Relaxed structures: AlN

Films of AlN with (10-10) faces were cut to different thicknesses. Each has the bulk's composition, and bare surfaces. The in-plane lattice was held at the bulk's, and all atoms relaxed.

The (10-10) surface of AlN (P63mc), 8.1 Å film, relaxed in LDA (CP2K):
12
Lattice="3.0801 0 0 0 4.9402 0 0 0 19.2943" pbc="T T F"
N 1.54 4.319 6.587
Al 1.54 2.585 6.799
Al 0 4.902 7.337
N 0 1.843 7.42
N 0 4.34 9.206
Al 0 2.463 9.257
Al 1.54 4.933 10.037
N 1.54 1.87 10.088
N 1.54 4.313 11.875
Al 1.54 2.432 11.958
Al 0 0.115 12.495
N 0 1.849 12.707

The (10-10) surface of AlN (P63mc), 10.8 Å film, relaxed in LDA (CP2K):
16
Lattice="3.0801 0 0 0 4.9402 0 0 0 21.9919" pbc="T T F"
N 1.54 4.321 6.602
Al 1.54 2.586 6.807
N 0 1.845 7.436
Al 0 4.9 7.361
N 0 4.347 9.223
Al 0 2.474 9.259
N 1.54 1.873 10.107
Al 1.54 4.924 10.088
Al 1.54 2.454 11.904
N 1.54 4.343 11.885
Al 0 0.004 12.732
N 0 1.877 12.769
Al 0 2.43 14.631
N 0 4.315 14.556
Al 1.54 0.116 15.185
N 1.54 1.851 15.39

The (10-10) surface of AlN (P63mc), 13.5 Å film, relaxed in r2SCAN (VASP):
20
Lattice="3.105 0 0 0 4.9753 0 0 0 24.6894" pbc="T T F"
N 1.552 4.358 6.568
Al 1.552 2.608 6.775
Al 0 4.941 7.333
N 0 1.865 7.41
Al 0 2.49 9.249
N 0 4.377 9.21
N 1.552 1.885 10.106
Al 1.552 4.955 10.089
Al 1.552 2.477 11.907
N 1.552 4.374 11.896
N 0 1.887 12.793
Al 0 4.964 12.783
Al 0 2.467 14.601
N 0 4.372 14.584
Al 1.552 0.003 15.441
N 1.552 1.889 15.479
N 1.552 4.352 17.279
Al 1.552 2.453 17.356
Al 0 0.121 17.915
N 0 1.87 18.121

The (10-10) surface of AlN (P63mc), 13.5 Å film, relaxed in LDA (CP2K):
20
Lattice="3.0801 0 0 0 4.9402 0 0 0 24.6894" pbc="T T F"
N 1.54 4.322 6.618
Al 1.54 2.587 6.822
Al 0 4.9 7.378
N 0 1.846 7.452
N 0 4.348 9.239
Al 0 2.476 9.273
N 1.54 1.874 10.124
Al 1.54 4.923 10.11
Al 1.54 2.464 11.909
N 1.54 4.347 11.901
N 0 1.877 12.788
Al 0 4.935 12.78
Al 0 2.453 14.58
N 0 4.344 14.566
Al 1.54 0.006 15.416
N 1.54 1.878 15.451
N 1.54 4.316 17.237
Al 1.54 2.43 17.311
Al 0 0.117 17.867
N 0 1.852 18.071

The (10-10) surface of AlN (P63mc), 16.2 Å film, relaxed in r2SCAN (VASP):
24
Lattice="3.105 0 0 0 4.9753 0 0 0 27.387" pbc="T T F"
N 1.552 4.36 6.572
Al 1.552 2.61 6.778
Al 0 4.942 7.337
N 0 1.867 7.413
N 0 4.379 9.214
Al 0 2.492 9.252
N 1.552 1.886 10.109
Al 1.552 4.956 10.094
Al 1.552 2.479 11.908
N 1.552 4.375 11.9
N 0 1.887 12.798
Al 0 4.962 12.793
Al 0 2.475 14.594
N 0 4.375 14.589
N 1.552 1.888 15.487
Al 1.552 4.966 15.479
Al 1.552 2.468 17.293
N 1.552 4.374 17.278
Al 0 0.004 18.135
N 0 1.891 18.173
Al 0 2.455 20.05
N 0 4.354 19.974
Al 1.552 0.123 20.609
N 1.552 1.872 20.815

The (10-10) surface of AlN (P63mc), 16.2 Å film, relaxed in LDA (CP2K):
24
Lattice="3.0801 0 0 0 4.9402 0 0 0 27.387" pbc="T T F"
N 1.54 4.323 6.632
Al 1.54 2.588 6.837
Al 0 4.9 7.393
N 0 1.846 7.467
Al 0 2.477 9.288
N 0 4.349 9.254
N 1.54 1.874 10.139
Al 1.54 4.923 10.126
Al 1.54 2.466 11.923
N 1.54 4.348 11.917
N 0 1.878 12.804
Al 0 4.933 12.801
Al 0 2.463 14.586
N 0 4.348 14.583
N 1.54 1.878 15.47
Al 1.54 4.936 15.464
N 1.54 4.344 17.248
Al 1.54 2.453 17.261
Al 0 0.007 18.099
N 0 1.879 18.133
N 0 4.316 19.92
Al 0 2.43 19.994
Al 1.54 0.117 20.55
N 1.54 1.852 20.755
